Trigonal GaYBi2 from first principles

GaYBi2 was modelled from GaAlN2 (P3m1; itself made from GaN by substitution) by replacing Al by Y, then replacing N by Sb, then replacing Sb by Bi.

How was it computed?
Structure relaxed by PBE in the program VASP. Relaxed separately: the machine-learned potential MACE-MPA-0.

Computing times, on virtual CPUs of a shared server
Method | k-points | One run
PBE (VASP) | 9×9×5 | 2 min on 1 CPU
SCAN (VASP) | 9×9×5 | 11 min on 1 CPU
MACE-MPA-0 | n/a | under 1 s on 1 CPU
One run is the wall time to compute the 4-atom cell from scratch, at fixed geometry with those k-points, plus any analysis of its bands, orbitals and charges, which differs between methods.

A machine-learned potential finds that this structure, once disturbed, distorts and gains at least 156 meV per atom. The density of states is a broadened average over interpolated bands, and can be 20% or more from the value at the Fermi level itself. The orbitals' densities at the program's own Fermi level add up to more than the PBE density of states. Two such values in three are over 10% too low, and some by half.

What does the calculation predict?
Property | Method and value
Formation energy (eV/atom) | PBE gives −0.092, MACE-MPA-0 gives −0.082
Volume per atom (Å³) | PBE gives 39.37, MACE-MPA-0 gives 38.31
Density of states at E_F (states/eV per atom) | PBE gives 0.08

It has no band gap in PBE, and the states at the Fermi level are mainly Bi p and Y d.

What is known of its stability?
At 0 K, MACE-MPA-0 finds almost no stiffness against one strain.

Where are the atoms?
The crystal is trigonal (P3m1). Its primitive cell in extended XYZ format, in Å:
4
Lattice="4.719 0 0 -2.3595 4.0867 0 0 0 8.1657" pbc="T T T"
Bi 0 0 6.919
Bi 2.359 1.362 3.217
Y 2.359 1.362 0.032
Ga 0 0 4.122